Computed properties of Ba2SrWSe6 (C2/m)

This crystal was built from Ba2SrWO6 (C2/m) by replacing O by Se.

Method
We optimised the atoms and lattice with plane-wave HSE06 in VASP, keeping the symmetry. We then ran evGW@r2SCAN (VASP) on the result. For comparison we relaxed it with r2SCAN (VASP).

Computing times, on virtual CPUs of a shared Intel Xeon server
Method | k-points | One run
HSE06 (VASP) | 2×2×2 | 6 min on 8 CPUs
r2SCAN (VASP) | 4×4×4 | 6.6 min on 2 CPUs
revM06 (VASP) | 3×3×2 | 5.6 min on 12 CPUs
G0W0@r2SCAN (VASP) | 3×3×2 | 34 min on 16 CPUs
evGW@r2SCAN (VASP) | 2×2×2 | 17 min on 16 CPUs
One run is the wall time to compute the 10-atom cell from scratch, at fixed geometry with those k-points, plus any analysis of its bands, orbitals and charges, which differs between methods. Semilocal runs correct the energies, forces and stresses of HSE06 (VASP) for a coarse k-mesh, and a single run's time leaves them out.

A machine-learned potential finds that this structure, once disturbed, distorts and gains at least 37 meV per atom. The evGW@r2SCAN gap is rough, as its basis and k-mesh aren't fully converged. evGW@r2SCAN tends to overestimate gaps. Spin-orbit coupling is left out of the properties listed below, though the crystal holds W. The HSE06 k-mesh is coarse, which can put its gap about 0.05 eV off.

Properties
Band gap (eV): HSE06 gives 0.55, evGW@r2SCAN gives 0.68, r2SCAN gives 0.24
Formation energy (eV/atom): HSE06 gives −1.302, r2SCAN gives −1.410
Volume per atom (Å³): HSE06 gives 30.25, r2SCAN gives 30.46

In HSE06 the valence edge is mainly Se p; the conduction edge is mainly W d.

Stability
At 0 K, SG4 in the program VASP finds it unstable, with imaginary vibration at the zone centre (down to 113i cm⁻¹).

Structure
The crystal is monoclinic (C2/m). Its primitive cell in POSCAR format:
Ba2SrWSe6
1.0
-5.1102 -3.7148 -3.6812
-5.1102 -3.7148 3.6812
-0.4058 7.7464 0
Se Sr Ba W
6 1 2 1
Direct
0.2789 0.2789 0.1879
0.7211 0.7211 0.8121
0.7957 0.3193 0.3345
0.2043 0.6807 0.6655
0.6807 0.2043 0.6655
0.3193 0.7957 0.3345
0 0 0
0.2391 0.2391 0.727
0.7609 0.7609 0.273
0.5 0.5 0.5

Ba has 5 Se at 3.26 to 3.35 Å; Sr has 6 Se at 2.99 Å; W has 6 Se at 2.50 to 2.51 Å.